Relaxed structures: Hg2ZnTeS2

One point defect at a time was put into Hg2ZnTeS2: Te-on-Zn antisite; Hg-on-Te antisite; Zn interstitial. The perfect cell has 30 atoms. Its lattice was held, and the atoms relaxed.

Hg2ZnTeS2 (Cm), relaxed in r2SCAN:
{"group": "Cm", "cell": {"a": 7.361, "b": 12.498, "c": 4.246, "beta": 125.23}, "sites": [["Hg", "4b", 0.481, 0.3277, 0.9811], ["S", "4b", 0.235, 0.3398, 0.235], ["Te", "2a", 0.2795, 0, 0.2793], ["Zn", "2a", 0.0386, 0.5, 0.0384]]}

Hg2ZnTeS2 (Cm), relaxed in PBE:
{"group": "Cm", "cell": {"a": 7.441, "b": 12.648, "c": 4.289, "beta": 125.2}, "sites": [["Hg", "4b", 0.4807, 0.328, 0.9808], ["S", "4b", 0.2345, 0.3396, 0.2345], ["Te", "2a", 0.2792, 0, 0.2791], ["Zn", "2a", 0.0405, 0.5, 0.0403]]}

A neutral Te-on-Zn antisite in Hg2ZnTeS2 (Cm), 30-atom cell, spin-polarized, relaxed in r2SCAN:
30
Lattice="6.3692 6.2491 3.0067 6.3692 -6.2491 3.0067 8.4923 0 -6.0134" pbc="T T T"
Te 8.506 0 -4.389
Zn 6.364 0 -2.878
Zn 14.906 0 -2.87
Zn 10.593 0 -2.802
S 6.3 -2.009 -1.724
S 6.3 2.009 -1.724
S 10.478 -1.969 -1.595
S 10.478 1.969 -1.595
S 14.875 -1.89 -1.485
S 14.875 1.89 -1.485
Hg 12.619 -2.214 -0.303
Hg 4.161 -1.989 -0.299
Hg 4.161 1.989 -0.299
Hg 12.619 2.214 -0.303
Hg 17.059 -2.19 -0.093
Hg 8.267 -1.996 -0.121
Hg 8.267 1.996 -0.121
Hg 17.059 2.19 -0.093
S 8.437 -4.231 1.298
S 8.437 4.231 1.298
S 4.362 -3.733 1.611
Te 12.689 0 1.613
Te 16.964 0 1.63
S 4.362 3.733 1.611
Te 4.229 0 1.673
Te 8.574 0 1.7
Hg 6.608 -3.944 3.049
Hg 6.608 3.944 3.049
Zn 14.797 0 3.158
Te 11.149 0 3.994

A neutral Te-on-Zn antisite in Hg2ZnTeS2 (Cm), 30-atom cell, spin-polarized, relaxed in PBE:
30
Lattice="6.4342 6.3241 3.04 6.4342 -6.3241 3.04 8.5789 0 -6.08" pbc="T T T"
Te 8.597 0 -4.442
Zn 6.448 0 -2.894
Zn 15.063 0 -2.888
Zn 10.709 0 -2.839
S 6.385 -2.027 -1.718
S 6.385 2.027 -1.718
S 10.61 -1.993 -1.619
S 10.61 1.993 -1.619
S 15.012 -1.938 -1.536
S 15.012 1.938 -1.536
Hg 12.755 -2.245 -0.268
Hg 4.218 -2.013 -0.288
Hg 4.218 2.013 -0.288
Hg 12.755 2.245 -0.268
Hg 17.163 -2.21 -0.084
Hg 8.404 -2.043 -0.116
Hg 8.404 2.043 -0.116
Hg 17.163 2.21 -0.084
S 8.53 -4.282 1.332
S 8.53 4.282 1.332
S 4.353 -3.819 1.614
Te 12.894 0 1.61
S 4.353 3.819 1.614
Te 4.285 0 1.693
Te 8.658 0 1.718
Te 17.155 0 1.661
Hg 6.605 -4.022 3.039
Hg 6.605 4.022 3.039
Zn 14.989 0 3.225
Te 11.251 0 3.965

A neutral Hg-on-Te antisite in Hg2ZnTeS2 (Cm), 30-atom cell, relaxed in r2SCAN:
30
Lattice="6.3692 6.2491 3.0067 6.3692 -6.2491 3.0067 8.4923 0 -6.0134" pbc="T T T"
Te 8.458 0 -4.333
Zn 14.932 0 -2.863
Zn 6.309 0 -2.791
Zn 10.604 0 -2.806
S 6.349 -1.97 -1.589
S 10.645 -1.983 -1.617
S 14.883 -1.96 -1.645
S 6.349 1.97 -1.589
S 10.645 1.983 -1.617
S 14.883 1.96 -1.645
Hg 8.511 -2.145 -0.21
Hg 8.511 2.145 -0.21
Hg 16.943 -2.222 -0.142
Hg 4.232 -2.136 -0.142
Hg 12.775 -2.118 -0.057
Hg 4.232 2.136 -0.142
Hg 12.775 2.118 -0.057
Hg 16.943 2.222 -0.142
S 8.448 -4.214 1.391
S 8.448 4.214 1.391
Te 8.589 0 1.625
Te 16.926 0 1.623
Te 4.251 0 1.665
Hg 12.719 0 1.803
Hg 6.359 -4.079 2.94
Hg 6.359 4.079 2.94
Zn 10.45 0 3.445
Zn 15.053 0 3.432
S 10.633 -2.027 4.428
S 10.633 2.027 4.428

A neutral Hg-on-Te antisite in Hg2ZnTeS2 (Cm), 30-atom cell, relaxed in PBE:
30
Lattice="6.4342 6.3241 3.04 6.4342 -6.3241 3.04 8.5789 0 -6.08" pbc="T T T"
Te 8.538 0 -4.38
Zn 15.073 0 -2.883
Zn 6.385 0 -2.793
Zn 10.702 0 -2.84
S 15.041 -1.991 -1.672
S 15.041 1.991 -1.672
S 6.419 -2.008 -1.601
S 10.732 -2.009 -1.646
S 6.419 2.008 -1.601
S 10.732 2.009 -1.646
Hg 8.598 -2.171 -0.19
Hg 8.598 2.171 -0.19
Hg 4.288 -2.159 -0.128
Hg 12.893 -2.185 -0.113
Hg 17.112 -2.23 -0.137
Hg 4.288 2.159 -0.128
Hg 12.893 2.185 -0.113
Hg 17.112 2.23 -0.137
S 8.547 -4.269 1.415
S 8.547 4.269 1.415
Te 4.289 0 1.69
Te 8.658 0 1.65
Te 17.12 0 1.653
Hg 12.858 0 1.779
Hg 6.432 -4.143 2.966
Hg 6.432 4.143 2.966
Zn 10.536 0 3.492
Zn 15.225 0 3.477
S 10.74 -2.049 4.482
S 10.74 2.049 4.482

A neutral Zn interstitial in Hg2ZnTeS2 (Cm), 30-atom cell, relaxed in r2SCAN:
31
Lattice="6.3692 6.2491 3.0067 6.3692 -6.2491 3.0067 8.4923 0 -6.0134" pbc="T T T"
Te 8.397 -0.005 -4.247
Hg 14.672 -4.106 -3.05
Zn 10.702 0.244 -2.963
Zn 6.179 0.193 -2.885
Zn 14.988 -0.012 -2.769
S 6.304 -1.759 -1.684
S 10.618 -1.699 -1.714
S 6.342 2.179 -1.709
S 14.887 -1.995 -1.579
S 14.877 2.03 -1.639
S 10.678 2.114 -1.606
Zn 8.464 -1.569 -0.798
Hg 8.47 1.996 -0.261
Hg 12.712 -1.875 -0.158
Hg 4.257 -2.098 -0.088
Hg 17.029 -2.058 -0.107
Hg 12.821 2.323 -0.111
Hg 16.909 2.401 -0.11
Hg 4.429 2.219 -0.044
Hg 8.506 -3.674 0.372
S 8.513 3.951 1.418
Te 8.518 -0.138 1.529
Te 16.831 0.148 1.612
Te 4.416 0.025 1.706
Te 12.783 0.155 1.734
S 8.503 -5.218 2.326
Hg 6.4 4.186 2.882
Zn 10.585 0.059 3.155
Zn 14.863 -0.286 3.368
S 10.626 -1.914 4.397
S 10.549 2.032 4.412

A neutral Zn interstitial in Hg2ZnTeS2 (Cm), 30-atom cell, relaxed in PBE:
31
Lattice="6.4342 6.3241 3.04 6.4342 -6.3241 3.04 8.5789 0 -6.08" pbc="T T T"
Te 8.496 -0.013 -4.302
Hg 14.8 -4.158 -3.048
Zn 10.812 0.235 -2.98
Zn 6.26 0.196 -2.912
Zn 15.128 -0.01 -2.821
S 6.384 -1.793 -1.722
S 10.723 -1.744 -1.743
S 15.025 2.054 -1.67
S 6.42 2.199 -1.715
S 15.024 -2.003 -1.6
S 10.78 2.145 -1.638
Zn 8.557 -1.584 -0.821
Hg 8.575 2.048 -0.235
Hg 4.327 -2.132 -0.096
Hg 17.182 -2.073 -0.115
Hg 12.832 -1.913 -0.141
Hg 12.938 2.324 -0.134
Hg 17.081 2.388 -0.125
Hg 4.488 2.247 -0.035
Hg 8.579 -3.693 0.411
S 8.603 4.024 1.443
Te 8.607 -0.133 1.537
Te 17.011 0.148 1.641
Te 4.446 0.026 1.708
Te 12.921 0.16 1.749
S 8.586 -5.262 2.358
Hg 6.449 4.222 2.91
Zn 10.7 0.062 3.188
Zn 15.018 -0.27 3.416
S 10.727 -1.933 4.443
S 10.665 2.062 4.456
